Relaxed structures: Pt7Ag2

Films of Pt7Ag2 with (0001) faces were cut to different thicknesses. Each has the bulk's composition, and bare surfaces. Indices refer to the conventional cell of the ordered crystal (P-31m). On the cubic axes of the simpler crystal in which Ag and Pt aren't told apart, (0001) is of the type {111}. The in-plane lattice was held at the bulk's, and all atoms relaxed.

The (0001) surface of Pt7Ag2 (P-31m), 6.9 Å film, relaxed in r2SCAN:
9
Lattice="4.819 0 0 -2.4095 4.1734 0 0 0 17.6101" pbc="T T F"
Pt 1.571 0 6.486
Pt -0.786 1.361 6.486
Pt 1.624 2.813 6.486
Pt 0 0 8.805
Ag 2.41 1.391 8.805
Ag 0 2.782 8.805
Pt 3.248 0 11.124
Pt 0.786 1.361 11.124
Pt -1.624 2.813 11.124

The (0001) surface of Pt7Ag2 (P-31m), 6.9 Å film, relaxed in PBEsol:
9
Lattice="4.7952 0 0 -2.3976 4.1528 0 0 0 17.6101" pbc="T T F"
Pt 1.571 0 6.51
Pt -0.785 1.36 6.51
Pt 1.612 2.792 6.51
Pt 0 0 8.805
Ag 2.398 1.384 8.805
Ag 0 2.769 8.805
Pt 3.224 0 11.1
Pt 0.785 1.36 11.1
Pt -1.612 2.792 11.1

The (0001) surface of Pt7Ag2 (P-31m), 13.8 Å film, relaxed in r2SCAN:
18
Lattice="4.819 0 0 -2.4095 4.1734 0 0 0 24.5239" pbc="T T F"
Pt 1.571 0 6.453
Pt -0.785 1.36 6.453
Pt 1.624 2.813 6.453
Pt 0 0 8.81
Ag 2.41 1.391 8.769
Ag 0 2.782 8.769
Pt 3.218 0 11.102
Pt 0.8 1.386 11.102
Pt -1.609 2.787 11.102
Pt 1.601 0 13.422
Pt -0.8 1.386 13.422
Pt 1.609 2.787 13.422
Pt 0 0 15.714
Ag 2.41 1.391 15.755
Ag 0 2.782 15.755
Pt 3.248 0 18.071
Pt 0.785 1.36 18.071
Pt -1.624 2.813 18.071

The (0001) surface of Pt7Ag2 (P-31m), 13.8 Å film, relaxed in PBEsol:
18
Lattice="4.7952 0 0 -2.3976 4.1528 0 0 0 24.5239" pbc="T T F"
Pt 1.57 0 6.514
Pt -0.785 1.36 6.514
Pt 1.613 2.793 6.514
Pt 0 0 8.832
Ag 2.398 1.384 8.81
Ag 0 2.769 8.81
Pt 3.205 0 11.114
Pt 0.795 1.378 11.114
Pt -1.602 2.775 11.114
Pt 1.591 0 13.41
Pt -0.795 1.378 13.41
Pt 1.602 2.775 13.41
Pt 0 0 15.692
Ag 2.398 1.384 15.714
Ag 0 2.769 15.714
Pt 3.225 0 18.01
Pt 0.785 1.36 18.01
Pt -1.613 2.793 18.01

The (0001) surface of Pt7Ag2 (P-31m), 20.7 Å film, relaxed in r2SCAN:
27
Lattice="4.819 0 0 -2.4095 4.1734 0 0 0 31.4378" pbc="T T F"
Pt 1.568 0 6.424
Pt -0.784 1.358 6.424
Pt 1.626 2.816 6.424
Ag 2.41 1.391 8.738
Ag 0 2.782 8.738
Pt 0 0 8.774
Pt 3.227 0 11.066
Pt 0.796 1.379 11.066
Pt -1.613 2.794 11.066
Pt 1.594 0 13.389
Pt -0.797 1.38 13.389
Pt 1.613 2.793 13.389
Pt 0 0 15.719
Ag 2.41 1.391 15.719
Ag 0 2.782 15.719
Pt 3.225 0 18.049
Pt 0.797 1.38 18.049
Pt -1.613 2.793 18.049
Pt 1.592 0 20.372
Pt -0.796 1.379 20.372
Pt 1.613 2.794 20.372
Pt 0 0 22.664
Ag 2.41 1.391 22.7
Ag 0 2.782 22.7
Pt 3.251 0 25.014
Pt 0.784 1.358 25.014
Pt -1.626 2.816 25.014

The (0001) surface of Pt7Ag2 (P-31m), 20.7 Å film, relaxed in PBEsol:
27
Lattice="4.7952 0 0 -2.3976 4.1528 0 0 0 31.4378" pbc="T T F"
Pt 1.568 0 6.521
Pt -0.784 1.358 6.521
Pt 1.614 2.795 6.521
Pt 0 0 8.835
Ag 2.398 1.384 8.815
Ag 0 2.769 8.815
Pt 3.211 0 11.115
Pt 0.792 1.372 11.115
Pt -1.605 2.781 11.115
Pt 1.587 0 13.412
Pt -0.793 1.374 13.412
Pt 1.604 2.779 13.412
Pt 0 0 15.719
Ag 2.398 1.384 15.719
Ag 0 2.769 15.719
Pt 3.209 0 18.025
Pt 0.793 1.374 18.025
Pt -1.604 2.779 18.025
Pt 1.585 0 20.322
Pt -0.792 1.372 20.322
Pt 1.605 2.781 20.322
Pt 0 0 22.602
Ag 2.398 1.384 22.623
Ag 0 2.769 22.623
Pt 3.228 0 24.917
Pt 0.784 1.358 24.917
Pt -1.614 2.795 24.917
